Computed properties of Sc6Ir5 (Immm)

The starting structure is a calculated one from the Alexandria database (agm005537941).

We optimised the atoms and lattice with plane-wave r2SCAN, keeping the symmetry. For comparison we relaxed it with the hybrid HSE06, PBEsol and the machine-learned potential MACE-MPA-0.

Computing times, on virtual CPUs of a shared AMD EPYC server
Method | k-points | One run
r2SCAN | 7×7×7 | 1.7 min on 1 CPU
PBEsol | 7×7×7 | 70 s on 1 CPU
r2SCAN+SOC | 7×7×7 | 63 s on 4 CPUs
HSE06 | 7×7×7 | 43 s on 12 CPUs
MACE-MPA-0 | n/a | under 1 s on 1 CPU
One run is the wall time to compute the 11-atom cell from scratch, at fixed geometry with those k-points, plus any analysis of its bands, orbitals and charges, which differs between methods.

HSE06 tends to make a metal's bands too wide and its moments too large, so a GGA is often nearer to measurement. The density of states is a broadened average over interpolated bands, and can be 20% or more from the value at the Fermi level itself.

{"space_group": "Immm (No. 71)", "abc_angstrom": [4.562, 6.292, 13.68], "angles": [90, 90, 90], "sites": [["Sc", "4g", 0, 0.2569, 0], ["Sc", "8l", 0, 0.2454, 0.3351], ["Ir", "2b", 0.5, 0, 0], ["Ir", "4i", 0, 0, 0.1647], ["Ir", "4j", 0, 0.5, 0.1697]]}

Formation energy (eV/atom): r2SCAN gives −1.060, HSE06 gives −1.130, PBEsol gives −0.927, MACE-MPA-0 gives −0.945
Volume per atom (Å³): r2SCAN gives 17.85, HSE06 gives 17.78, PBEsol gives 17.45, MACE-MPA-0 gives 18.12
Bulk modulus (GPa): r2SCAN gives 149, PBEsol gives 152, MACE-MPA-0 gives 140
Density of states within 0.4 eV of E_F (states/eV per atom): r2SCAN gives 0.40, HSE06 gives 0.35, PBEsol gives 0.42
Shear modulus (GPa): r2SCAN gives 66, PBEsol gives 66, MACE-MPA-0 gives 59
Debye temperature from elasticity (K): r2SCAN gives 321, PBEsol gives 319, MACE-MPA-0 gives 305

It has no band gap in r2SCAN. It has none in HSE06 either.

At 0 K, PBEsol finds no imaginary vibration at the zone centre.